Ga3AlN3P (P3m1)

The starting structure is that of GaN (P6_3mc), with 1/4 of the N replaced by P and 1/4 of the Ga replaced by Al in one ordered arrangement.

Method
The geometry is from PBE (VASP, 520 eV cutoff) under symmetry constraints. Values from the machine-learned potential PET-MAD-S 1.6 follow a separate relaxation.

Computing times, on virtual CPUs of a shared server
Method | k-points | One run
PBE (VASP) | 13×13×3 | 3.1 min on 2 CPUs
r2SCAN+D3(BJ) (VASP) | 13×13×3 | 9.9 min on 2 CPUs
PET-MAD-S 1.6 | n/a | under 1 s on 1 CPU
One run is the wall time to compute the 8-atom cell from scratch, at fixed geometry with those k-points, plus any analysis of its bands, orbitals and charges, which differs between methods.

The density of states is a broadened average over interpolated bands, and can be 20% or more from the value at the Fermi level itself. The formation energy's elemental references include orthorhombic P. The k-mesh alone can make changes of about 3% in the density of states, so its trend here is hardly resolved.

Structure
The crystal is trigonal (P3m1). Its primitive cell in JSON:
{"lattice_angstrom": [[-1.6807, 2.911, 0.0], [-1.6807, -2.911, 0.0], [0.0, 0.0, 11.1706]], "species": ["N", "N", "N", "Al", "P", "Ga", "Ga", "Ga"], "fractional": [[0.6667, 0.3333, 0.4175], [0.3333, 0.6667, 0.1863], [0.6667, 0.3333, 0.9547], [0.6667, 0.3333, 0.785], [0.3333, 0.6667, 0.684], [0.6667, 0.3333, 0.2406], [0.3333, 0.6667, 0.4718], [0.3333, 0.6667, 0.01]]}

Stability
At 0 K, PET-MAD-S 1.6 finds no imaginary vibration in a supercell of 32 atoms.

Properties
Method | Formation energy (eV/atom) | Volume per atom (Å³) | Bulk modulus (GPa) | Density of states at E_F (states/eV per atom)
PBE | −0.368 | 13.66 | n/a | 0.06
PET-MAD-S 1.6 | −0.541 | 13.15 | 144 | n/a

It has no band gap in PBE. Local-orbital revPBE+D3(BJ) in the program CP2K has no result, as it failed a test of convergence.